Relaxed structures: Sn2GeSiO8

The Si and Sn atoms of Sn2GeSiO8 were arranged in different patterns on the sites that they share. All patterns used one cell of 24 atoms with 6 of these sites, and the atoms and the lattice relaxed.

Sn2GeSiO8 (P2/m), relaxed in r2SCAN:
{"group": "P2/m", "cell": {"a": 4.53, "b": 2.995, "c": 9.076, "beta": 91.33}, "sites": [["Ge", "1c", 0, 0, 0.5], ["O", "2m", 0.2757, 0, 0.1379], ["O", "2m", 0.2952, 0, 0.6489], ["O", "2n", 0.1784, 0.5, 0.9132], ["O", "2n", 0.1837, 0.5, 0.4066], ["Si", "1a", 0, 0, 0], ["Sn", "2n", 0.4968, 0.5, 0.2432]]}

Sn2GeSiO8 (P1), relaxed in r2SCAN:
24
Lattice="-4.4924 2.9982 -0.0311 4.4888 2.9928 0.0295 0.1345 2.9978 -9.1296" pbc="T T T"
O -0.769 7.682 -8.442
O -0.672 4.322 -8.298
O -3.034 5.944 -7.894
O 1.37 6.032 -7.659
Sn -2.082 4.493 -6.807
Sn 2.321 4.483 -6.849
O -1.124 6.032 -5.949
O -1.215 2.946 -5.841
O 0.895 4.452 -5.38
O -3.504 4.524 -5.253
Ge 0.053 2.996 -4.478
Ge 0.1 5.984 -4.491
O -0.826 4.519 -3.747
O 3.67 4.457 -3.559
O 1.447 5.828 -3.207
O 1.363 3.172 -3.077
Sn -2.232 4.505 -2.322
Si 2.262 4.503 -2.288
O -1.386 2.823 -1.53
O 3.088 3.166 -1.357
O 0.851 4.662 -1.001
O 0.875 1.322 -0.847
Sn -0.003 3.007 -0.094
Si -0.014 6.006 -0.074

Sn2GeSiO8 (P1), relaxed in PBEsol:
24
Lattice="-4.5004 3.0084 -0.0322 4.4968 3.003 0.0301 0.1332 3.0087 -9.1591" pbc="T T T"
O -0.779 7.71 -8.477
O -0.67 4.336 -8.327
O -3.04 5.96 -7.923
O 1.361 6.057 -7.673
Sn 2.317 4.497 -6.877
Sn -2.081 4.509 -6.829
O -1.124 6.057 -5.977
O -1.221 2.952 -5.864
O 0.892 4.466 -5.396
O -3.505 4.539 -5.263
Ge 0.05 3.004 -4.49
Ge 0.102 6.005 -4.506
O -0.834 4.535 -3.765
O 3.676 4.471 -3.568
O 1.454 5.846 -3.214
O 1.363 3.185 -3.08
Sn -2.235 4.523 -2.329
Si 2.269 4.517 -2.297
O -1.385 2.833 -1.54
O 3.092 3.181 -1.362
O 0.851 4.682 -1.003
O 0.881 1.328 -0.843
Sn -0.003 3.02 -0.095
Si -0.012 6.024 -0.076

Sn2GeSiO8 (C2/m), relaxed in r2SCAN:
{"group": "C2/m", "cell": {"a": 9.01, "b": 5.988, "c": 10.116, "beta": 115.69}, "sites": [["Ge", "4h", 0, 0.249, 0.5], ["O", "4i", 0.0924, 0.5, 0.914], ["O", "4i", 0.0926, 0, 0.8813], ["O", "4i", 0.1368, 0, 0.5915], ["O", "4i", 0.1447, 0.5, 0.5921], ["O", "8j", 0.0782, 0.2257, 0.3533], ["O", "8j", 0.1753, 0.2157, 0.1666], ["Si", "4i", 0.1236, 0, 0.258], ["Sn", "4e", 0.25, 0.25, 0], ["Sn", "4i", 0.1309, 0.5, 0.2602]]}

Sn2GeSiO8 (C2/m), relaxed in PBEsol:
{"group": "C2/m", "cell": {"a": 9.031, "b": 6.009, "c": 10.145, "beta": 115.71}, "sites": [["Ge", "4h", 0, 0.2495, 0.5], ["O", "4i", 0.092, 0.5, 0.9151], ["O", "4i", 0.0931, 0, 0.8809], ["O", "4i", 0.1364, 0, 0.5915], ["O", "4i", 0.1449, 0.5, 0.5923], ["O", "8j", 0.0785, 0.2257, 0.3531], ["O", "8j", 0.1753, 0.2153, 0.1668], ["Si", "4i", 0.1236, 0, 0.2582], ["Sn", "4e", 0.25, 0.25, 0], ["Sn", "4i", 0.1312, 0.5, 0.2599]]}

Sn2GeSiO8 (Pm), relaxed in r2SCAN:
{"group": "Pm", "cell": {"a": 4.492, "b": 3.002, "c": 9.133, "beta": 90.49}, "sites": [["Ge", "1a", 0.9972, 0, 0.4829], ["O", "1a", 0.2987, 0, 0.8443], ["O", "1a", 0.3098, 0, 0.3466], ["O", "1a", 0.6753, 0, 0.1745], ["O", "1a", 0.7136, 0, 0.6341], ["O", "1b", 0.1779, 0.5, 0.576], ["O", "1b", 0.2286, 0.5, 0.1216], ["O", "1b", 0.7886, 0.5, 0.3913], ["O", "1b", 0.8018, 0.5, 0.912], ["Si", "1b", 0.5001, 0.5, 0.2602], ["Sn", "1a", 0.0058, 0, 0.0183], ["Sn", "1b", 0.5025, 0.5, 0.7383]]}
